Relaxed structures: Ba2RuSnO6

A uniaxial stress strained Ba2RuSnO6 along [100]. Positive strain is tensile. Indices refer to the conventional cell of the ordered crystal (P4/mmm). On the cubic axes of the simpler crystal in which Ru and Sn aren't told apart, [100] is of the type <110>. The atoms and the rest of the lattice relaxed, so that the only stress is the imposed one.

Ba2RuSnO6 (P4/mmm), spin-polarized, relaxed in PBE (GPAW):
{"group": "P4/mmm", "cell": {"a": 5.84, "c": 4.091}, "sites": [["Ba", "2e", 0, 0.5, 0.5], ["O", "1b", 0, 0, 0.5], ["O", "1d", 0.5, 0.5, 0.5], ["O", "4j", 0.2537, 0.2537, 0], ["Ru", "1c", 0.5, 0.5, 0], ["Sn", "1a", 0, 0, 0]]}

Ba2RuSnO6 (P4/mmm), -2% uniaxial strain along [100], spin-polarized, relaxed in PBE (GPAW):
{"group": "Pmmm", "cell": {"a": 4.109, "b": 5.724, "c": 5.871}, "sites": [["Ba", "1d", 0.5, 0, 0.5], ["Ba", "1f", 0.5, 0.5, 0], ["O", "1b", 0.5, 0, 0], ["O", "1h", 0.5, 0.5, 0.5], ["O", "4u", 0, 0.2535, 0.2535], ["Ru", "1g", 0, 0.5, 0.5], ["Sn", "1a", 0, 0, 0]]}

Ba2RuSnO6 (P4/mmm), -1% uniaxial strain along [100], spin-polarized, relaxed in PBE (GPAW):
{"group": "Pmmm", "cell": {"a": 4.1, "b": 5.782, "c": 5.855}, "sites": [["Ba", "1d", 0.5, 0, 0.5], ["Ba", "1f", 0.5, 0.5, 0], ["O", "1b", 0.5, 0, 0], ["O", "1h", 0.5, 0.5, 0.5], ["O", "4u", 0, 0.2536, 0.2536], ["Ru", "1g", 0, 0.5, 0.5], ["Sn", "1a", 0, 0, 0]]}

Ba2RuSnO6 (P4/mmm), +1% uniaxial strain along [100], spin-polarized, relaxed in PBE (GPAW):
{"group": "Pmmm", "cell": {"a": 4.083, "b": 5.826, "c": 5.899}, "sites": [["Ba", "1d", 0.5, 0, 0.5], ["Ba", "1f", 0.5, 0.5, 0], ["O", "1b", 0.5, 0, 0], ["O", "1h", 0.5, 0.5, 0.5], ["O", "4u", 0, 0.2462, 0.2462], ["Ru", "1a", 0, 0, 0], ["Sn", "1g", 0, 0.5, 0.5]]}

Ba2RuSnO6 (P4/mmm), +2% uniaxial strain along [100], spin-polarized, relaxed in PBE (GPAW):
{"group": "Pmmm", "cell": {"a": 4.075, "b": 5.812, "c": 5.957}, "sites": [["Ba", "1d", 0.5, 0, 0.5], ["Ba", "1f", 0.5, 0.5, 0], ["O", "1b", 0.5, 0, 0], ["O", "1h", 0.5, 0.5, 0.5], ["O", "4u", 0, 0.2461, 0.2461], ["Ru", "1a", 0, 0, 0], ["Sn", "1g", 0, 0.5, 0.5]]}

Ba2RuSnO6 (P4/mmm), +2% uniaxial strain along [100], other dimensions held, spin-polarized, relaxed in PBE (GPAW):
{"group": "Pmmm", "cell": {"a": 4.091, "b": 5.84, "c": 5.957}, "sites": [["Ba", "1d", 0.5, 0, 0.5], ["Ba", "1f", 0.5, 0.5, 0], ["O", "1b", 0.5, 0, 0], ["O", "1h", 0.5, 0.5, 0.5], ["O", "4u", 0, 0.246, 0.246], ["Ru", "1a", 0, 0, 0], ["Sn", "1g", 0, 0.5, 0.5]]}
